Relaxed structures: NbAgGa2

In NbAgGa2, every Nb atom was replaced by Mo, Hf or W. Each began in the structure of NbAgGa2, and the atoms and the lattice relaxed within its symmetry.

NbAgGa2 (P4/mmm), relaxed in vdW-DF3-opt1 (Quantum ESPRESSO):
{"group": "P4/mmm", "cell": {"a": 4.131, "c": 3.75}, "sites": [["Ag", "1c", 0.5, 0.5, 0], ["Ga", "2e", 0, 0.5, 0.5], ["Nb", "1a", 0, 0, 0]]}

NbAgGa2 (P4/mmm), relaxed in LDA (Quantum ESPRESSO):
{"group": "P4/mmm", "cell": {"a": 4.075, "c": 3.711}, "sites": [["Ag", "1c", 0.5, 0.5, 0], ["Ga", "2e", 0, 0.5, 0.5], ["Nb", "1a", 0, 0, 0]]}

NbAgGa2 (P4/mmm), relaxed in SCAN (GPAW):
{"group": "P4/mmm", "cell": {"a": 4.116, "c": 3.761}, "sites": [["Ag", "1c", 0.5, 0.5, 0], ["Ga", "2e", 0, 0.5, 0.5], ["Nb", "1a", 0, 0, 0]]}

MoAgGa2 (P4/mmm), relaxed in PBEsol (our DFT code):
{"group": "P4/mmm", "cell": {"a": 4.194, "c": 3.436}, "sites": [["Ag", "1c", 0.5, 0.5, 0], ["Ga", "2e", 0, 0.5, 0.5], ["Mo", "1a", 0, 0, 0]]}

MoAgGa2 (P4/mmm), relaxed in vdW-DF3-opt1 (Quantum ESPRESSO):
{"group": "P4/mmm", "cell": {"a": 4.209, "c": 3.445}, "sites": [["Ag", "1c", 0.5, 0.5, 0], ["Ga", "2e", 0, 0.5, 0.5], ["Mo", "1a", 0, 0, 0]]}

MoAgGa2 (P4/mmm), relaxed in LDA (Quantum ESPRESSO):
{"group": "P4/mmm", "cell": {"a": 4.155, "c": 3.403}, "sites": [["Ag", "1c", 0.5, 0.5, 0], ["Ga", "2e", 0, 0.5, 0.5], ["Mo", "1a", 0, 0, 0]]}

MoAgGa2 (P4/mmm), relaxed in SCAN (GPAW):
{"group": "P4/mmm", "cell": {"a": 4.18, "c": 3.468}, "sites": [["Ag", "1c", 0.5, 0.5, 0], ["Ga", "2e", 0, 0.5, 0.5], ["Mo", "1a", 0, 0, 0]]}

MoAgGa2 (P4/mmm), relaxed in HSE06 (our DFT code):
{"group": "P4/mmm", "cell": {"a": 4.207, "c": 3.475}, "sites": [["Ag", "1c", 0.5, 0.5, 0], ["Ga", "2e", 0, 0.5, 0.5], ["Mo", "1a", 0, 0, 0]]}

HfAgGa2 (P4/mmm), relaxed in PBEsol (our DFT code):
{"group": "P4/mmm", "cell": {"a": 4.149, "c": 3.91}, "sites": [["Ag", "1c", 0.5, 0.5, 0], ["Ga", "2e", 0, 0.5, 0.5], ["Hf", "1a", 0, 0, 0]]}

HfAgGa2 (P4/mmm), relaxed in vdW-DF3-opt1 (Quantum ESPRESSO):
{"group": "P4/mmm", "cell": {"a": 4.159, "c": 3.912}, "sites": [["Ag", "1c", 0.5, 0.5, 0], ["Ga", "2e", 0, 0.5, 0.5], ["Hf", "1a", 0, 0, 0]]}

HfAgGa2 (P4/mmm), relaxed in LDA (Quantum ESPRESSO):
{"group": "P4/mmm", "cell": {"a": 4.103, "c": 3.872}, "sites": [["Ag", "1c", 0.5, 0.5, 0], ["Ga", "2e", 0, 0.5, 0.5], ["Hf", "1a", 0, 0, 0]]}

HfAgGa2 (P4/mmm), relaxed in SCAN (GPAW):
{"group": "P4/mmm", "cell": {"a": 4.148, "c": 3.92}, "sites": [["Ag", "1c", 0.5, 0.5, 0], ["Ga", "2e", 0, 0.5, 0.5], ["Hf", "1a", 0, 0, 0]]}

HfAgGa2 (P4/mmm), relaxed in HSE06 (our DFT code):
{"group": "P4/mmm", "cell": {"a": 4.182, "c": 3.979}, "sites": [["Ag", "1c", 0.5, 0.5, 0], ["Ga", "2e", 0, 0.5, 0.5], ["Hf", "1a", 0, 0, 0]]}

WAgGa2 (P4/mmm), unstable to distortion according to a learned potential, relaxed in PBEsol (our DFT code):
{"group": "P4/mmm", "cell": {"a": 4.631, "c": 2.87}, "sites": [["Ag", "1c", 0.5, 0.5, 0], ["Ga", "2e", 0, 0.5, 0.5], ["W", "1a", 0, 0, 0]]}

WAgGa2 (P4/mmm), unstable to distortion according to a learned potential, relaxed in vdW-DF3-opt1 (Quantum ESPRESSO):
{"group": "P4/mmm", "cell": {"a": 4.65, "c": 2.875}, "sites": [["Ag", "1c", 0.5, 0.5, 0], ["Ga", "2e", 0, 0.5, 0.5], ["W", "1a", 0, 0, 0]]}

WAgGa2 (P4/mmm), unstable to distortion according to a learned potential, relaxed in LDA (Quantum ESPRESSO):
{"group": "P4/mmm", "cell": {"a": 4.577, "c": 2.855}, "sites": [["Ag", "1c", 0.5, 0.5, 0], ["Ga", "2e", 0, 0.5, 0.5], ["W", "1a", 0, 0, 0]]}

WAgGa2 (P4/mmm), unstable to distortion according to a learned potential, relaxed in SCAN (GPAW):
{"group": "P4/mmm", "cell": {"a": 4.645, "c": 2.847}, "sites": [["Ag", "1c", 0.5, 0.5, 0], ["Ga", "2e", 0, 0.5, 0.5], ["W", "1a", 0, 0, 0]]}

WAgGa2 (P4/mmm), unstable to distortion according to a learned potential, relaxed in HSE06 (our DFT code):
{"group": "P4/mmm", "cell": {"a": 4.697, "c": 2.86}, "sites": [["Ag", "1c", 0.5, 0.5, 0], ["Ga", "2e", 0, 0.5, 0.5], ["W", "1a", 0, 0, 0]]}

HfAgGa2 (P4/mmm), held on the lattice of NbAgGa2, relaxed in r2SCAN (our DFT code):
{"group": "P4/mmm", "cell": {"a": 4.136, "c": 3.78}, "sites": [["Ag", "1c", 0.5, 0.5, 0], ["Ga", "2e", 0, 0.5, 0.5], ["Hf", "1a", 0, 0, 0]]}

HfAgGa2 (P4/mmm), held on the lattice of NbAgGa2, relaxed in PBEsol (our DFT code):
{"group": "P4/mmm", "cell": {"a": 4.113, "c": 3.748}, "sites": [["Ag", "1c", 0.5, 0.5, 0], ["Ga", "2e", 0, 0.5, 0.5], ["Hf", "1a", 0, 0, 0]]}

HfAgGa2 (P4/mmm), held on the lattice of NbAgGa2, relaxed in vdW-DF3-opt1 (Quantum ESPRESSO):
{"group": "P4/mmm", "cell": {"a": 4.131, "c": 3.75}, "sites": [["Ag", "1c", 0.5, 0.5, 0], ["Ga", "2e", 0, 0.5, 0.5], ["Hf", "1a", 0, 0, 0]]}

HfAgGa2 (P4/mmm), held on the lattice of NbAgGa2, relaxed in LDA (Quantum ESPRESSO):
{"group": "P4/mmm", "cell": {"a": 4.075, "c": 3.711}, "sites": [["Ag", "1c", 0.5, 0.5, 0], ["Ga", "2e", 0, 0.5, 0.5], ["Hf", "1a", 0, 0, 0]]}

HfAgGa2 (P4/mmm), held on the lattice of NbAgGa2, relaxed in SCAN (GPAW):
{"group": "P4/mmm", "cell": {"a": 4.116, "c": 3.761}, "sites": [["Ag", "1c", 0.5, 0.5, 0], ["Ga", "2e", 0, 0.5, 0.5], ["Hf", "1a", 0, 0, 0]]}

HfAgGa2 (P4/mmm), held on the lattice of NbAgGa2, relaxed in HSE06 (our DFT code):
{"group": "P4/mmm", "cell": {"a": 4.134, "c": 3.795}, "sites": [["Ag", "1c", 0.5, 0.5, 0], ["Ga", "2e", 0, 0.5, 0.5], ["Hf", "1a", 0, 0, 0]]}
